Relaxed structures: MgCd2ZnS4

One point defect at a time was put into MgCd2ZnS4: Zn vacancy; Cd vacancy (site 1 of 2). The perfect cell has 32 atoms. Its lattice was held, and the atoms relaxed.

MgCd2ZnS4 (P3m1), relaxed in r2SCAN (VASP):
{"group": "P3m1", "cell": {"a": 4.029, "c": 13.22}, "sites": [["Cd", "1b", "1/3", "2/3", 0.511], ["Cd", "1c", "2/3", "1/3", 0.2468], ["Mg", "1b", "1/3", "2/3", 0.9892], ["S", "1a", 0, 0, 0.9319], ["S", "1b", "1/3", "2/3", 0.1737], ["S", "1b", "1/3", "2/3", 0.7035], ["S", "1c", "2/3", "1/3", 0.4384], ["Zn", "1a", 0, 0, 0.7555]]}

A neutral Zn vacancy in MgCd2ZnS4 (P3m1), 32-atom cell, spin-polarized, relaxed in r2SCAN (VASP):
{"group": "P3m1", "cell": {"a": 8.057, "c": 13.22}, "sites": [["Cd", "1b", "1/3", "2/3", 0.2364], ["Cd", "1c", "2/3", "1/3", 0.5115], ["Cd", "3d", 0.1697, 0.3394, 0.5104], ["Cd", "3d", 0.331, 0.1655, 0.2484], ["Mg", "1c", "2/3", "1/3", 0.995], ["Mg", "3d", 0.1608, 0.3216, 0.9851], ["S", "1a", 0, 0, 0.9178], ["S", "1b", "1/3", "2/3", 0.4294], ["S", "1c", "2/3", "1/3", 0.1792], ["S", "1c", "2/3", "1/3", 0.7051], ["S", "3d", 0.1644, 0.3287, 0.1713], ["S", "3d", 0.1868, 0.3737, 0.7011], ["S", "3d", 0.3318, 0.1659, 0.4409], ["S", "3d", 0.5007, 0.0014, 0.9368], ["Zn", "3d", 0.5033, 0.0067, 0.7629]]}

A neutral Zn vacancy in MgCd2ZnS4 (P3m1), 32-atom cell, spin-polarized, relaxed in PBEsol (VASP):
{"group": "P3m1", "cell": {"a": 8.011, "c": 13.131}, "sites": [["Cd", "1b", "1/3", "2/3", 0.241], ["Cd", "1c", "2/3", "1/3", 0.5129], ["Cd", "3d", 0.1684, 0.3369, 0.5145], ["Cd", "3d", 0.3313, 0.1657, 0.2489], ["Mg", "1c", "2/3", "1/3", 0.9921], ["Mg", "3d", 0.1625, 0.325, 0.9834], ["S", "1a", 0, 0, 0.9179], ["S", "1b", "1/3", "2/3", 0.4336], ["S", "1c", "2/3", "1/3", 0.1791], ["S", "1c", "2/3", "1/3", 0.7049], ["S", "3d", 0.165, 0.33, 0.1725], ["S", "3d", 0.1786, 0.3572, 0.7034], ["S", "3d", 0.3317, 0.1658, 0.4407], ["S", "3d", 0.5007, 0.0014, 0.9339], ["Zn", "3d", 0.0005, 0.5002, 0.7575]]}

A neutral Cd vacancy (site 1 of 2) in MgCd2ZnS4 (P3m1), 32-atom cell, relaxed in r2SCAN (VASP):
{"group": "P3m1", "cell": {"a": 8.057, "c": 13.22}, "sites": [["Cd", "1b", "1/3", "2/3", 0.5084], ["Cd", "3d", 0.3188, 0.1594, 0.5089], ["Cd", "3d", 0.5038, 0.0076, 0.2445], ["Mg", "1b", "1/3", "2/3", 0.9899], ["Mg", "3d", 0.3326, 0.1663, 0.9932], ["S", "1a", 0, 0, 0.4242], ["S", "1b", "1/3", "2/3", 0.1764], ["S", "1b", "1/3", "2/3", 0.7021], ["S", "1c", "2/3", "1/3", 0.933], ["S", "3d", 0.1666, 0.3332, 0.9326], ["S", "3d", 0.3187, 0.1594, 0.1784], ["S", "3d", 0.3332, 0.1666, 0.7025], ["S", "3d", 0.5014, 0.0028, 0.4381], ["Zn", "1c", "2/3", "1/3", 0.7558], ["Zn", "3d", 0.1666, 0.3331, 0.756]]}

A neutral Cd vacancy (site 1 of 2) in MgCd2ZnS4 (P3m1), 32-atom cell, relaxed in PBEsol (VASP):
{"group": "P3m1", "cell": {"a": 8.011, "c": 13.131}, "sites": [["Cd", "1b", "1/3", "2/3", 0.5077], ["Cd", "3d", 0.318, 0.159, 0.5082], ["Cd", "3d", 0.5044, 0.0089, 0.2443], ["Mg", "1b", "1/3", "2/3", 0.9901], ["Mg", "3d", 0.3328, 0.1664, 0.9949], ["S", "1a", 0, 0, 0.4221], ["S", "1b", "1/3", "2/3", 0.178], ["S", "1b", "1/3", "2/3", 0.7014], ["S", "1c", "2/3", "1/3", 0.9325], ["S", "3d", 0.1663, 0.3327, 0.932], ["S", "3d", 0.3142, 0.1571, 0.1814], ["S", "3d", 0.3331, 0.1666, 0.7015], ["S", "3d", 0.5015, 0.003, 0.438], ["Zn", "1c", "2/3", "1/3", 0.755], ["Zn", "3d", 0.1665, 0.3329, 0.7551]]}
